Relaxed structures: SnSiO4

One point defect at a time was put into SnSiO4: O vacancy; Si vacancy; Sn vacancy. The perfect cell has 36 atoms. Its lattice was held, and the atoms relaxed.

A neutral O vacancy in SnSiO4 (I41/amd), 36-atom cell, relaxed in PBE (VASP):
35
Lattice="0 6.5686 0 6.5686 0 0 -3.2843 -3.2843 -9.1858" pbc="T T T"
O -1.229 3.209 -8.721
O 1.229 3.209 -8.721
O -1.214 -0.159 -8.076
O 1.214 -0.159 -8.076
Sn 3.284 -0.009 -7.66
Si 0 3.19 -7.632
O 3.284 -2.064 -7.279
O 3.284 2.06 -7.226
O 0 -2.15 -6.514
O 0 1.983 -6.528
Si 3.284 3.309 -6.162
Sn 0 -0.065 -6.099
O 2.072 0.053 -5.689
O 4.496 0.053 -5.689
O 2.071 3.376 -5.046
O 4.497 3.376 -5.046
Si 3.284 0.136 -4.568
Sn 0 3.27 -4.578
O 0 -1.204 -4.161
O 0 1.221 -4.151
O 3.284 1.414 -3.496
O 3.284 -1.032 -3.424
Sn 3.284 3.519 -3.192
Si 0 0.015 -3.038
O 1.216 3.275 -2.67
O 5.353 3.275 -2.67
O 1.223 0.002 -1.929
O 5.345 0.002 -1.929
Si 0 3.28 -1.555
Sn 3.284 0.515 -1.429
O 3.284 4.09 -1.19
O 0 2.048 -0.465
O 0 4.468 -0.407
Si 3.284 2.999 -0.007
Sn 0 6.54 -0.024
